Tetragonal Hf2Ir from first principles

This crystal was built from Hf2Ru (P4/mmm) by replacing Ru by Ir.

How was it computed?
Structure relaxed by PBEsol in our DFT code. Relaxed separately: the machine-learned potential MACE-MPA-0.

Computing times, on virtual CPUs of a shared AMD EPYC server
Method | k-points | One run
PBEsol (our DFT code) | 11×11×4 | 42 s on 1 CPU
r2SCAN (our DFT code) | 11×11×4 | 65 s on 1 CPU
MS0 (VASP) | 11×11×4 | not given
HSE06 (our DFT code) | 9×9×3 | 54 s on 6 CPUs
MACE-MPA-0 | n/a | under 1 s on 1 CPU
One run is the wall time to compute the 6-atom cell from scratch, at fixed geometry with those k-points, plus any analysis of its bands, orbitals and charges, which differs between methods.

The plasma energy is the unscreened one, from the bands' slopes on the Fermi surface, which was sampled on a fine grid of its own, and not on the k-mesh. It is not the plasmon's energy, which is shifted by transitions between bands. Among metals that have been measured, Drude fits to optical data mostly come within 10% of such values for simple and noble metals. They are up to about 40% lower for transition metals and their compounds, and lower still for strongly correlated ones. The mean over directions is a root mean square. Spin-orbit coupling can matter with Hf and Ir: in tests on metals with 5d elements, it lowered the plasma energy by 5% typically and 17% at most. The resistivity is only the part that phonons cause in a perfect, ordered crystal, by the Boltzmann equation with harmonic phonons and no thermal expansion. In tests, half of 74 compounds measured 1.1 to 2 times r2SCAN's value, or 1.2 to 2.1 times PBEsol's, in part from their defects. A quarter measured more, carbides often several times as much, and a few about a third less than was computed. Spin-orbit coupling is left out, and can matter with Hf or Ir: in tests with Ta, W, Re, Ir and Pt, leaving it out put the resistivity 4 to 36% low. With a mean free path under about 3 nm a real metal's resistivity begins to saturate. That is left out, and may be why PBEsol puts titanium's and vanadium's about 25% high. The mean over directions is the inverse of the mean conductivity, and is near a polycrystal's value.

Where are the atoms?
The crystal is tetragonal (P4/mmm). Its primitive cell in POSCAR format:
Hf2Ir
1.0
3.2859 0 0
0 3.2859 0
0 0 10.2422
Ir Hf
2 4
Direct
0.5 0.5 0.1515
0.5 0.5 0.8485
0 0 0
0.5 0.5 0.5
0 0 0.3073
0 0 0.6927

What is known of its stability?
At 0 K, PBEsol finds no imaginary vibration in a supercell of 192 atoms.

What does the calculation predict?
Formation energy (eV/atom): PBEsol gives −0.602, MACE-MPA-0 gives −0.609
Volume per atom (Å³): PBEsol gives 18.43, MACE-MPA-0 gives 19.02
Resistivity from phonons at 300 K (mean over directions), in μΩ cm: PBEsol gives 51.7
Drude plasma energy (mean over directions), in eV: PBEsol gives 4.31

It has no band gap in PBEsol, and the states at the Fermi level are mainly Hf d and Ir d. It has none in HSE06 either.